Sr3MnGe5O14 (P321)

The starting structure is that of Ba3FeGe5O14 (P321), with Fe replaced by Mn, and Ba replaced by Sr.

Method
VASP relaxed the atoms and the lattice in PBE+U, with PBE PAW potentials (O, Mn_pv, Ge_d, Sr_sv), a 520 eV cutoff, Gaussian smearing of 0.05 eV, U = 3.9 eV on Mn d and 3×3×4 k-points along the computed cell's own vectors. r2SCAN was run once at that geometry, with no U, from the same starting spins. The spins are collinear and spin–orbit coupling is left out, so no moment has an orbital part. An atom's moment is the part within a sphere round it, so the atoms' moments needn't add up to the cell's. In a test, such moments on V to Ni lay typically 0.2 to 0.4 μB from measured ordered moments.

Computing times, on virtual CPUs of a shared Intel Xeon server
Method | k-points | Work | Runs | Total CPU time
PBE+U (VASP) | 3×3×4 | 1 cell of 23 atoms, relaxed | 2 | 25 min
r2SCAN (VASP) | 3×3×4 | 1 cell of 23 atoms, fixed geometry | 1 | 46 min
A total includes any relaxation, mostly from another method's geometry, and further runs for band edges, spin states, other properties or references, whose cells and meshes can differ.

The PBE+U formation energy is against the pure elements, each relaxed by the same method but with no U on Mn. It includes the fitted corrections of Wang et al. (2021) that the Materials Project uses: −0.687 eV for each O and −1.668 eV for each Mn. In a test on known compounds, such values lay typically 0.05 eV per atom from measured enthalpies, and over 0.18 in one case of ten. It doesn't show whether the crystal is stable against other compounds.

Structure
The crystal is trigonal (P321). Its 23-atom cell in fractional coordinates:
a, b, c = 8.385, 8.385, 5.292 Å; α, β, γ = 90°, 90°, 120°
O 0.8491 0.3163 0.6713
O 0.4671 0.1509 0.6713
O 0.6837 0.5329 0.6713
O 0.2347 0.134 0.2593
O 0.8993 0.7653 0.2593
O 0.866 0.1007 0.2593
O 0.6667 0.3333 0.1888
O 0.1007 0.866 0.7407
O 0.7653 0.8993 0.7407
O 0.134 0.2347 0.7407
O 0.3333 0.6667 0.8112
O 0.3163 0.8491 0.3287
O 0.5329 0.6837 0.3287
O 0.1509 0.4671 0.3287
Mn 0 0 0
Ge 0.3333 0.6667 0.4855
Ge 0.6667 0.3333 0.5145
Ge 0.2478 0 0.5
Ge 0.7522 0.7522 0.5
Ge 0 0.2478 0.5
Sr 0 0.586 0
Sr 0.586 0 0
Sr 0.414 0.414 0

Spin moments in μB, in the same order of atoms:
PBE+U: 0.00 0.00 0.00 0.02 0.02 0.02 0.00 0.02 0.02 0.02 0.00 0.00 0.00 0.00 4.61 0.00 0.00 0.01 0.01 0.01 0.00 0.00 0.00
r2SCAN: 0.00 0.00 0.00 0.03 0.03 0.03 0.00 0.03 0.03 0.03 0.00 0.00 0.00 0.00 4.53 0.00 0.00 0.01 0.01 0.01 0.00 0.00 0.00

Results
Property | Method and value
Net spin moment of the 23-atom cell | PBE+U gives 5.00 μB, r2SCAN gives 5.00 μB
Formation energy | PBE+U gives −2.528 eV/atom
Volume | PBE+U gives 14.01 Å³ per atom

In PBE+U the state given has parallel spins, and a gap at the computed k-points. Its spins started with sizes of 5 μB on Mn. The crystal was relaxed from a start with parallel spins. No other order was tried, so the true one is left open. The relaxation kept the symmetry of the atoms and their starting spins. Any distortions of under 0.02 Å were then averaged out.